TaTi4W5 (P4/mmm)

TaTi4W5 was built from TaNb4W5 (P4/mmm) by replacing Nb by Ti.

We optimised the atoms and lattice with plane-wave r2SCAN in our DFT code, keeping the symmetry. For comparison we relaxed it with PBEsol (our DFT code), the machine-learned potential PET-MAD-S 1.6 and optPBE-vdW (VASP).

Computing times, on virtual CPUs of a shared AMD EPYC server
Method | k-points | One run
r2SCAN (our DFT code) | 10×10×2 | 55 s on 1 CPU
PBEsol (our DFT code) | 10×10×2 | 38 s on 1 CPU
optPBE-vdW (VASP) | 10×10×2 | not given
LAK (VASP) | 10×10×2 | not given
PET-MAD-S 1.6 | n/a | under 1 s on 1 CPU
One run is the wall time to compute the 10-atom cell from scratch, at fixed geometry with those k-points, plus any analysis of its bands, orbitals and charges, which differs between methods.

optPBE-vdW is a nonlocal van der Waals functional whose exchange was fitted to molecular dimers. The density of states is a broadened average over interpolated bands, and can be 20% or more from the value at the Fermi level itself.

The crystal is tetragonal (P4/mmm). Its primitive cell in fractional coordinates:
a, b, c = 3.193, 3.193, 15.758 Å; α, β, γ = 90°, 90°, 90°
Ti 0 0 0.203
Ti 0 0 0.797
Ti 0 0 0.4008
Ti 0 0 0.5992
Ta 0 0 0
W 0.5 0.5 0.5
W 0.5 0.5 0.1022
W 0.5 0.5 0.8978
W 0.5 0.5 0.3035
W 0.5 0.5 0.6965

At 0 K, PBEsol finds no imaginary vibration at the zone centre. In r2SCAN it is unstable against its elements.

Property | r2SCAN | PBEsol | PET-MAD-S 1.6 | optPBE-vdW
Formation energy (eV/atom) | 0.087 | 0.046 | 0.004 | 0.041
Volume per atom (Å³) | 16.07 | 15.72 | 16.19 | 16.34
Bulk modulus (GPa) | 209 | 214 | 198 | n/a
Density of states at E_F (states/eV per atom) | 1.43 | 1.42 | n/a | 1.50
Shear modulus (GPa) | 43 | 50 | 34 | n/a
Debye temperature from elasticity (K) | 241 | 258 | 214 | n/a
Highest phonon at Γ (cm⁻¹) | n/a | 277 | 277 | n/a

It has no band gap in r2SCAN, and the states at the Fermi level are mainly W d and Ti d.